Relaxed structures: NbAu2Ag

One point defect at a time was put into NbAu2Ag: Nb vacancy; Au interstitial. The perfect cell has 36 atoms. Its lattice was held, and the atoms relaxed.

NbAu2Ag (Cm), relaxed in r2SCAN:
{"group": "Cm", "cell": {"a": 5.077, "b": 2.931, "c": 9.596, "beta": 100.16}, "sites": [["Ag", "2a", 0.1669, 0, 0.5008], ["Au", "2a", 0.0844, 0.5, 0.7544], ["Au", "2a", 0.2491, 0.5, 0.2457], ["Nb", "2a", 0.4999, 0.5, 0]]}

NbAu2Ag (Cm), relaxed in PBEsol:
{"group": "Cm", "cell": {"a": 5.028, "b": 2.903, "c": 9.49, "beta": 100.17}, "sites": [["Ag", "2a", 0.3332, 0.5, 0.4993], ["Au", "2a", 0.2505, 0, 0.7534], ["Au", "2a", 0.4158, 0, 0.2463], ["Nb", "2a", 0.0002, 0, 0]]}

A neutral Nb vacancy in NbAu2Ag (Cm), 36-atom cell, relaxed in r2SCAN:
35
Lattice="-4.3965 -7.6149 0 -4.3965 7.6149 0 1.4655 -0.8461 -9.4451" pbc="T T T"
Nb -4.397 -5.896 -9.443
Nb -1.464 -5.887 -9.439
Nb -0.03 -3.404 -9.439
Nb -1.488 -0.859 -9.443
Nb -2.925 1.689 -9.439
Au -2.932 -6.808 -7.198
Au -5.908 -1.665 -7.224
Au 0.033 -1.672 -7.198
Au -4.389 -4.229 -7.11
Au -1.476 -4.224 -7.1
Au -2.929 -1.699 -7.11
Au -4.406 0.843 -7.132
Au -1.457 0.841 -7.123
Au -2.933 3.395 -7.132
Ag -4.409 -2.531 -4.764
Ag -2.934 -5.094 -4.725
Ag -1.452 -2.527 -4.725
Ag -5.875 0 -4.736
Ag -2.923 0.002 -4.721
Ag 0.004 -0.002 -4.721
Ag -4.394 2.537 -4.719
Ag -1.463 2.53 -4.721
Ag -2.937 5.087 -4.736
Au -5.853 -3.379 -2.35
Au -2.94 -3.379 -2.347
Au -4.396 -0.857 -2.35
Au -5.868 1.689 -2.312
Au -2.92 1.686 -2.308
Au -4.396 4.238 -2.312
Au -4.391 -5.97 -2.235
Au -7.365 -0.824 -2.247
Au -1.421 -0.827 -2.235
Nb -7.303 -2.559 -0.007
Nb -4.398 -2.537 -0.003
Nb -5.832 -0.011 -0.007

A neutral Nb vacancy in NbAu2Ag (Cm), 36-atom cell, relaxed in PBEsol:
35
Lattice="-4.354 -7.5414 0 -4.354 7.5414 0 1.4513 -0.8379 -9.341" pbc="T T T"
Nb -4.343 -5.864 -9.338
Nb -1.459 -5.86 -9.336
Nb -0.009 -3.348 -9.336
Nb -1.447 -0.848 -9.338
Nb -2.9 1.674 -9.334
Au -2.902 -6.74 -7.092
Au -5.846 -1.652 -7.108
Au 0.032 -1.658 -7.092
Au -4.35 -4.188 -7.04
Au -1.457 -4.186 -7.033
Au -2.902 -1.68 -7.04
Au -4.36 0.836 -7.042
Au -1.446 0.835 -7.037
Au -2.903 3.358 -7.042
Ag -2.905 -5.041 -4.679
Ag -4.363 -2.509 -4.704
Ag -1.441 -2.505 -4.679
Ag -5.814 -0.001 -4.677
Ag -2.897 0.001 -4.668
Ag 0.003 -0.002 -4.673
Ag -4.352 2.513 -4.671
Ag -1.449 2.508 -4.668
Ag -2.906 5.036 -4.677
Au -5.8 -3.348 -2.313
Au -2.907 -3.349 -2.314
Au -4.355 -0.844 -2.313
Au -5.809 1.675 -2.297
Au -2.898 1.673 -2.291
Au -4.355 4.193 -2.297
Au -4.35 -5.907 -2.243
Au -7.295 -0.816 -2.25
Au -1.413 -0.82 -2.243
Nb -7.25 -2.508 -0.006
Nb -4.353 -2.514 -0.004
Nb -5.807 -0.009 -0.006

A neutral Au interstitial in NbAu2Ag (Cm), 36-atom cell, relaxed in r2SCAN:
37
Lattice="-4.3965 -7.6149 0 -4.3965 7.6149 0 1.4655 -0.8461 -9.4451" pbc="T T T"
Nb -4.128 -6.056 -9.282
Nb -1.665 -5.814 -9.26
Nb -0.154 -3.198 -9.26
Nb -1.176 -0.943 -9.282
Nb -3.062 -3.263 -9.15
Nb -7.028 -0.973 -9.225
Nb -4.081 -0.678 -9.21
Nb -1.414 3.942 -9.21
Au -2.025 1.215 -8.06
Au -5.519 -1.844 -7.049
Au -2.718 -6.907 -6.886
Au -4.402 -4.449 -6.86
Au -1.532 -4.146 -6.897
Au 0.265 -1.739 -6.886
Au -2.705 -1.509 -6.86
Au -4.43 0.941 -6.887
Au -2.99 3.435 -6.887
Ag -0.838 0.53 -5.952
Ag -2.874 -5.175 -4.586
Ag -4.143 -2.639 -4.565
Ag -1.312 -2.47 -4.586
Ag -5.554 -0.188 -4.628
Ag -2.575 4.973 -4.628
Ag -4.359 2.562 -4.545
Ag -2.893 0.04 -4.386
Ag -1.442 2.554 -4.386
Au -3.777 -7.927 -4.064
Au -5.841 1.471 -2.401
Au -4.155 4.392 -2.401
Au -4.292 -6.006 -2.166
Au -2.72 -3.46 -2.201
Au -1.302 -0.826 -2.166
Au -5.62 -3.499 -2.102
Au -4.136 -0.93 -2.102
Au -3.005 1.781 -1.984
Au -6.905 -1.044 -1.825
Nb -5.128 3.006 -0.317

A neutral Au interstitial in NbAu2Ag (Cm), 36-atom cell, relaxed in PBEsol:
37
Lattice="-4.354 -7.5414 0 -4.354 7.5414 0 1.4513 -0.8379 -9.341" pbc="T T T"
Nb -4.095 -5.991 -9.179
Nb -1.174 -0.932 -9.179
Nb -1.626 -5.776 -9.15
Nb -3 -3.25 -9.057
Nb -0.125 -3.177 -9.15
Nb -6.964 -0.962 -9.126
Nb -4.051 -0.684 -9.106
Nb -1.394 3.918 -9.106
Au -2.014 1.208 -7.977
Au -5.484 -1.816 -6.951
Au -2.693 -6.835 -6.803
Au -4.349 -4.391 -6.787
Au -1.501 -4.116 -6.816
Au 0.258 -1.724 -6.803
Au -2.687 -1.512 -6.787
Au -4.378 0.918 -6.793
Au -2.945 3.4 -6.793
Ag -0.84 0.53 -5.904
Ag -5.508 -0.188 -4.564
Ag -2.552 4.932 -4.564
Ag -2.85 -5.121 -4.533
Ag -4.105 -2.613 -4.51
Ag -1.305 -2.445 -4.533
Ag -4.321 2.54 -4.487
Ag -2.866 0.036 -4.347
Ag -1.425 2.531 -4.347
Au -3.756 -7.841 -4.036
Au -5.795 1.455 -2.376
Au -4.118 4.359 -2.376
Au -2.701 -3.423 -2.168
Au -4.256 -5.942 -2.142
Au -5.573 -3.46 -2.082
Au -4.105 -0.917 -2.082
Au -1.297 -0.817 -2.142
Au -2.963 1.756 -1.992
Au -6.849 -1.028 -1.826
Nb -5.056 2.964 -0.336
